Relaxed structures: PbSnGeTe4

In a sheet of PbSnGeTe4, every Te atom was replaced by S or Se. Each began in the structure of PbSnGeTe4, and the atoms and the in-plane lattice relaxed within its symmetry.

A sheet of PbSnGeS4, relaxed in PBEsol (GPAW):
7
Lattice="3.7775 0 0 -1.8888 3.2714 0 0 0 22.6883" pbc="T T F"
S 0 0 6.419
Sn 0 2.181 7.817
S 1.889 1.09 9.344
Ge 0 0 11.142
S 0 2.181 12.352
Pb 1.889 1.09 15.057
S 0 0 16.55

A sheet of PbSnGeSe4, relaxed in PBEsol (GPAW):
7
Lattice="3.9353 0 0 -1.9676 3.408 0 0 0 23.2095" pbc="T T F"
Se 0 0 6.446
Sn 0 2.272 7.957
Se 1.968 1.136 9.615
Ge 0 0 11.444
Se 0 2.272 12.773
Pb 1.968 1.136 15.324
Se 0 0 16.906
